Computed properties of Sc3PtCu2Al3 (P-62m)

Sc3PtCu2Al3 was modelled from Zr3RhCu2Al3 (P-62m) by replacing Zr by Sc, then replacing Rh by Pt.

Method
r2SCAN: meta-GGA DFT (VASP), gave the structure
HSE06: hybrid DFT (VASP), at the r2SCAN geometry
TPSS: meta-GGA DFT (VASP), at the r2SCAN geometry
AM05: plane-wave DFT (VASP), relaxed for itself

Computing times, on virtual CPUs of a shared Intel Xeon server
Method | k-points | One run
r2SCAN (VASP) | 5×5×8 | not given
r2SCAN (GPAW) | 5×5×8 | 7.6 min on 8 CPUs
AM05 (VASP) | 5×5×8 | not given
TPSS (VASP) | 5×5×8 | not given
MS-B86bl (VASP) | 5×5×8 | not given
HSE06 (VASP) | 6×6×10 | not given
One run is the wall time to compute the 9-atom cell from scratch, at fixed geometry with those k-points, plus any analysis of its bands, orbitals and charges, which differs between methods. HSE06 (VASP) takes its exact exchange from every second k-point along each axis.

HSE06 tends to make a metal's bands too wide and its moments too large, so a GGA is often nearer to measurement. The density of states is a broadened average over interpolated bands, and can be 20% or more from the value at the Fermi level itself.

Structure
The crystal is hexagonal, P-62m (No. 189), with a = 7.025 Å, c = 3.584 Å. Its sites are Al 3g (0, 0.2595, 1/2); Cu 2d (1/3, 2/3, 1/2); Sc 3f (0, 0.5908, 0); Pt 1a (0, 0, 0).

Properties
Property | Method and value
Formation energy (eV/atom) | r2SCAN gives −0.718, AM05 gives −0.644
Volume per atom (Å³) | r2SCAN gives 17.02, AM05 gives 16.73
Density of states at E_F (states/eV per atom) | r2SCAN gives 0.51, HSE06 gives 0.36, TPSS gives 0.58, AM05 gives 0.57

It has no band gap in r2SCAN. It has none in HSE06 either. The machine-learned potential MACE-MPA-0 has no result, as it relaxes the crystal to another structure.